Computed properties of AlVO3 (Pm-3m)

This crystal was built from TiBiO3 (R-3m; itself made from BiFeO3 by substitution) by replacing Ti by Al, then replacing Bi by V.

How was it computed?
Our DFT code relaxed the cell in r2SCAN, with our DFT code's soft PAW datasets, plane waves to 500 eV, Gaussian smearing of 0.1 eV. A copy was also relaxed with PBEsol (our DFT code) and the machine-learned potential PET-OMat-S.

Computing times, on virtual CPUs of a shared Intel Xeon (Granite Rapids) server
Method | k-points | One run
r2SCAN (our DFT code) | 10×10×10 | 77 s on 1 CPU
r2SCAN (VASP) | 10×10×10 | not given
PBEsol (our DFT code) | 10×10×10 | 18 s on 1 CPU
r2SCAN+rVV10 (VASP) | 10×10×10 | not given
HSE06 (VASP) | 6×6×6 | not given
PET-OMat-S | n/a | under 1 s on 1 CPU
One run is the wall time to compute the 5-atom cell from scratch, at fixed geometry with those k-points, plus any analysis of its bands, orbitals and charges, which differs between methods.

A machine-learned potential finds that this structure, once disturbed, distorts and gains at least 562 meV per atom. r2SCAN often misses the gap of magnetic compounds like this one. Bulk AlVO3 was computed with parallel spins. At its relaxed geometry under PBEsol, the lower of two antiparallel starts ends within 15 meV per magnetic atom, so the true order is left open.

Where are the atoms?
The crystal is cubic (Pm-3m). Its primitive cell in extended XYZ format, in Å:
5
Lattice="2.5414 1.4673 2.0751 -2.5414 1.4673 2.0751 0 -2.9346 2.0751" pbc="T T T"
O -1.271 -0.734 2.075
O 1.271 -0.734 2.075
O 0 1.467 2.075
Al 0 0 3.113
V 0 0 0

What does the calculation predict?
Formation energy (eV/atom): r2SCAN gives −2.158, PBEsol gives −1.882
Spin moment per atom (μB): r2SCAN gives 0.40, PBEsol gives 0.40
Volume per atom (Å³): r2SCAN gives 9.29, PBEsol gives 9.23, PET-OMat-S gives 9.65
Bulk modulus (GPa): PBEsol gives 208, PET-OMat-S gives 193

It has no band gap in r2SCAN, and the states at the Fermi level are mainly V d and O p.

What is known of its stability?
At 0 K, PBEsol finds it unstable, with imaginary vibration at the zone centre (down to 275i cm⁻¹).